Relaxed structures: WMo2ReS8

One point defect at a time was put into WMo2ReS8: Re-on-Mo antisite (site 1 of 2); H interstitial. The perfect cell has 24 atoms. Its lattice was held, and the atoms relaxed.

A neutral Re-on-Mo antisite (site 1 of 2) in WMo2ReS8 (Pmm2), 24-atom cell, relaxed in PBE+D3(BJ) (VASP):
{"group": "Amm2", "cell": {"a": 12.071, "b": 6.275, "c": 10.915}, "sites": [["Mo", "2a", 0, 0, 0.1571], ["Mo", "4e", 0.5, 0.2499, 0.5836], ["Re", "2a", 0, 0, 0.6493], ["Re", "4d", 0, 0.2481, 0.431], ["S", "4c", 0.1202, 0, 0.8284], ["S", "4c", 0.1246, 0, 0.3327], ["S", "4c", 0.3698, 0, 0.6669], ["S", "4c", 0.3699, 0, 0.167], ["S", "8f", 0.1379, 0.2486, 0.0854], ["S", "8f", 0.3695, 0.2499, 0.9167], ["W", "2b", 0.5, 0, 0.333], ["W", "2b", 0.5, 0, 0.8329]]}

A neutral H interstitial in WMo2ReS8 (Pmm2), 24-atom cell, relaxed in PBE+D3(BJ) (VASP):
{"group": "Amm2", "cell": {"a": 12.071, "b": 6.275, "c": 10.915}, "sites": [["H", "2b", 0.5, 0, 0.4917], ["Mo", "2b", 0.5, 0, 0.3192], ["Mo", "2b", 0.5, 0, 0.8273], ["Mo", "4d", 0, 0.2386, 0.4017], ["Re", "2a", 0, 0, 0.1758], ["Re", "2a", 0, 0, 0.6616], ["S", "4c", 0.13, 0, 0.8255], ["S", "4c", 0.1397, 0, 0.328], ["S", "4c", 0.3646, 0, 0.1586], ["S", "4c", 0.3679, 0, 0.6626], ["S", "8f", 0.1257, 0.2448, 0.0763], ["S", "8f", 0.3682, 0.2479, 0.9099], ["W", "4e", 0.5, 0.2439, 0.0799]]}
